Relaxed structures: VRh2Ga

Films of VRh2Ga with (100) faces were cut to different thicknesses. Each has the bulk's composition, and bare surfaces. Indices refer to the conventional cell of the ordered crystal (I4/mmm). On the tetragonal axes of the simpler crystal in which V and Ga aren't told apart, (100) is of the type {110}. The in-plane lattice was held at the bulk's, and all atoms relaxed.

VRh2Ga (I4/mmm), spin-polarized, relaxed in r2SCAN+D3(BJ)-ATM:
{"group": "I4/mmm", "cell": {"a": 3.961, "c": 6.875}, "sites": [["Ga", "2b", 0, 0, 0.5], ["Rh", "4d", 0, 0.5, 0.25], ["V", "2a", 0, 0, 0]]}

The (100) surface of VRh2Ga (I4/mmm), 3.9 Å film, spin-polarized, relaxed in r2SCAN:
8
Lattice="6.8877 0 0 0 3.9715 0 0 0 14.954" pbc="T T F"
Ga 0 1.986 6.328
Rh 1.767 0 6.546
Rh 5.12 0 6.546
V 3.444 1.986 6.686
V 0 0 8.268
Rh 1.677 1.986 8.408
Rh 5.211 1.986 8.408
Ga 3.444 0 8.626

The (100) surface of VRh2Ga (I4/mmm), 3.9 Å film, spin-polarized, relaxed in PBEsol:
8
Lattice="6.9854 0 0 0 3.9086 0 0 0 14.954" pbc="T T F"
Ga 0 1.954 6.259
Rh 1.91 0 6.567
Rh 5.076 0 6.567
V 3.493 1.954 6.817
V 0 0 8.137
Rh 1.583 1.954 8.387
Rh 5.402 1.954 8.387
Ga 3.493 0 8.695

The (100) surface of VRh2Ga (I4/mmm), 5.9 Å film, spin-polarized, relaxed in PBEsol:
12
Lattice="6.9854 0 0 0 3.9086 0 0 0 16.9081" pbc="T T F"
Ga 0 1.954 6.359
Rh 1.756 0 6.564
Rh 5.23 0 6.564
V 3.493 1.954 6.58
V 0 0 8.454
Ga 3.493 0 8.454
Rh 1.714 1.954 8.454
Rh 5.271 1.954 8.454
Rh 1.756 0 10.344
Rh 5.23 0 10.344
V 3.493 1.954 10.328
Ga 0 1.954 10.549

The (100) surface of VRh2Ga (I4/mmm), 7.8 Å film, spin-polarized, relaxed in r2SCAN:
16
Lattice="6.8877 0 0 0 3.9715 0 0 0 18.8621" pbc="T T F"
Ga 0 1.986 6.263
Rh 1.616 0 6.546
Rh 5.272 0 6.546
V 3.444 1.986 6.495
V 0 0 8.416
Ga 3.444 0 8.379
Rh 1.646 1.986 8.454
Rh 5.241 1.986 8.454
Rh 1.798 0 10.408
Rh 5.09 0 10.408
V 3.444 1.986 10.446
Ga 0 1.986 10.483
Rh 1.828 1.986 12.316
Rh 5.059 1.986 12.316
V 0 0 12.367
Ga 3.444 0 12.599

The (100) surface of VRh2Ga (I4/mmm), 7.8 Å film, spin-polarized, relaxed in PBEsol:
16
Lattice="6.9854 0 0 0 3.9086 0 0 0 18.8621" pbc="T T F"
Ga 0 1.954 6.375
Rh 1.843 0 6.558
Rh 5.143 0 6.558
V 3.493 1.954 6.585
V 0 0 8.327
Rh 1.762 1.954 8.445
Rh 5.223 1.954 8.445
Ga 3.493 0 8.517
Ga 0 1.954 10.345
Rh 1.731 0 10.417
Rh 5.255 0 10.417
V 3.493 1.954 10.535
V 0 0 12.277
Rh 1.65 1.954 12.304
Rh 5.335 1.954 12.304
Ga 3.493 0 12.487

The (100) surface of VRh2Ga (I4/mmm), 7.8 Å film, spin-polarized, relaxed in r2SCAN+D3(BJ)-ATM:
16
Lattice="6.8742 0 0 0 3.9615 0 0 0 18.8621" pbc="T T F"
Ga 0 1.981 6.268
Rh 1.617 0 6.548
Rh 5.257 0 6.548
V 3.437 1.981 6.498
V 0 0 8.419
Ga 3.437 0 8.383
Rh 1.645 1.981 8.456
Rh 5.229 1.981 8.456
Rh 1.792 0 10.406
Rh 5.082 0 10.406
V 3.437 1.981 10.443
Ga 0 1.981 10.479
Rh 1.82 1.981 12.314
Rh 5.054 1.981 12.314
V 0 0 12.364
Ga 3.437 0 12.594
